Relaxed structures: WTe2

A uniaxial stress strained WTe2 along [0001]. Positive strain is tensile. The atoms and the rest of the lattice relaxed, so that the only stress is the imposed one.

WTe2 (P63/mmc), -1% uniaxial strain along [0001], relaxed in r2SCAN+rVV10 (VASP):
{"group": "P6_3/mmc", "cell": {"a": 3.548, "c": 14.1}, "sites": [["Te", "4f", "1/3", "2/3", 0.6225], ["W", "2c", "1/3", "2/3", 0.25]]}

WTe2 (P63/mmc), -1% uniaxial strain along [0001], relaxed in rev-vdW-DF2 (VASP):
{"group": "P6_3/mmc", "cell": {"a": 3.539, "c": 13.973}, "sites": [["Te", "4f", "1/3", "2/3", 0.6198], ["W", "2c", "1/3", "2/3", 0.25]]}

WTe2 (P63/mmc), +1% uniaxial strain along [0001], relaxed in r2SCAN+rVV10 (VASP):
{"group": "P6_3/mmc", "cell": {"a": 3.543, "c": 14.384}, "sites": [["Te", "4f", "1/3", "2/3", 0.6246], ["W", "2c", "1/3", "2/3", 0.25]]}

WTe2 (P63/mmc), +1% uniaxial strain along [0001], relaxed in rev-vdW-DF2 (VASP):
{"group": "P6_3/mmc", "cell": {"a": 3.534, "c": 14.255}, "sites": [["Te", "4f", "1/3", "2/3", 0.622], ["W", "2c", "1/3", "2/3", 0.25]]}

WTe2 (P63/mmc), +2% uniaxial strain along [0001], relaxed in r2SCAN+rVV10 (VASP):
{"group": "P6_3/mmc", "cell": {"a": 3.541, "c": 14.527}, "sites": [["Te", "4f", "1/3", "2/3", 0.6257], ["W", "2c", "1/3", "2/3", 0.25]]}

WTe2 (P63/mmc), +2% uniaxial strain along [0001], relaxed in rev-vdW-DF2 (VASP):
{"group": "P6_3/mmc", "cell": {"a": 3.532, "c": 14.396}, "sites": [["Te", "4f", "1/3", "2/3", 0.6231], ["W", "2c", "1/3", "2/3", 0.25]]}

WTe2 (P63/mmc), +2% uniaxial strain along [0001], other dimensions held, relaxed in r2SCAN+rVV10 (VASP):
{"group": "P6_3/mmc", "cell": {"a": 3.545, "c": 14.527}, "sites": [["Te", "4f", "1/3", "2/3", 0.6258], ["W", "2c", "1/3", "2/3", 0.25]]}

WTe2 (P63/mmc), +2% uniaxial strain along [0001], other dimensions held, relaxed in rev-vdW-DF2 (VASP):
{"group": "P6_3/mmc", "cell": {"a": 3.536, "c": 14.396}, "sites": [["Te", "4f", "1/3", "2/3", 0.6232], ["W", "2c", "1/3", "2/3", 0.25]]}
